Computed properties of TiNiAl4 (P-1)

This crystal was modelled from TiNiGe4 (F222; itself made from TiSi2 by substitution) by replacing Ge by Al, then rearranging the Ti and Ni atoms into a pattern of space group P-1.

Structure relaxed by r2SCAN in our DFT code. Also run on that structure: the hybrid HSE06 (our DFT code). Relaxed separately: PBEsol (our DFT code) and the machine-learned potential SevenNet-0.

Computing times, on virtual CPUs of a shared AMD EPYC server
Method | k-points | One run
r2SCAN (our DFT code) | 5×5×5 | 2.5 min on 2 CPUs
r2SCAN (VASP) | 5×5×5 | not given
PBEsol (our DFT code) | 5×5×5 | 2.9 min on 1 CPU
r2SCAN+rVV10 (our DFT code) | 5×5×5 | 1.9 min on 8 CPUs
HSE06 (our DFT code) | 5×5×5 | 2 min on 12 CPUs
HSE12 (our DFT code) | 5×5×5 | 2.2 min on 12 CPUs
SevenNet-0 | n/a | under 1 s on 1 CPU
One run is the wall time to compute the 24-atom cell from scratch, at fixed geometry with those k-points, plus any analysis of its bands, orbitals and charges, which differs between methods.

An atom moved by 1.0 Å as the cell relaxed, so its bonds may not be those that it was built with. The properties listed below are for a state with no moment on Ni. HSE06 tends to make a metal's bands too wide and its moments too large, so a GGA is often nearer to measurement. The density of states is a broadened average over interpolated bands, and can be 20% or more from the value at the Fermi level itself.

Triclinic, P-1 (No. 2), with a = 7.421 Å, b = 7.672 Å, c = 7.690 Å, α = 101.2°, β = 111.8°, γ = 107.9°
Ti 2i (0.494, 0.849, 0.065), 2i (0.006, 0.450, 0.671)
Ni 2i (0.569, 0.297, 0.628), 2i (0.052, 0.132, 0.809)
Al 2i (0.327, 0.448, 0.047), 2i (0.884, 0.156, 0.282), 2i (0.704, 0.049, 0.544), 2i (0.289, 0.381, 0.379), 2i (0.622, 0.297, 0.329), 2i (0.261, 0.264, 0.668), 2i (0.215, 0.054, 0.093), 2i (0.119, 0.689, 0.069)

Formation energy (eV/atom): r2SCAN gives −0.352, PBEsol gives −0.343, SevenNet-0 gives −0.436
Volume per atom (Å³): r2SCAN gives 15.11, PBEsol gives 15.02, SevenNet-0 gives 15.16
Bulk modulus (GPa): SevenNet-0 gives 103
Density of states within 0.4 eV of E_F (states/eV per atom): r2SCAN gives 0.48, HSE06 gives 0.37, PBEsol gives 0.53

It has no band gap in r2SCAN. It has none in HSE06 or HSE12 either.

At 0 K, SevenNet-0 finds no imaginary vibration at the zone centre.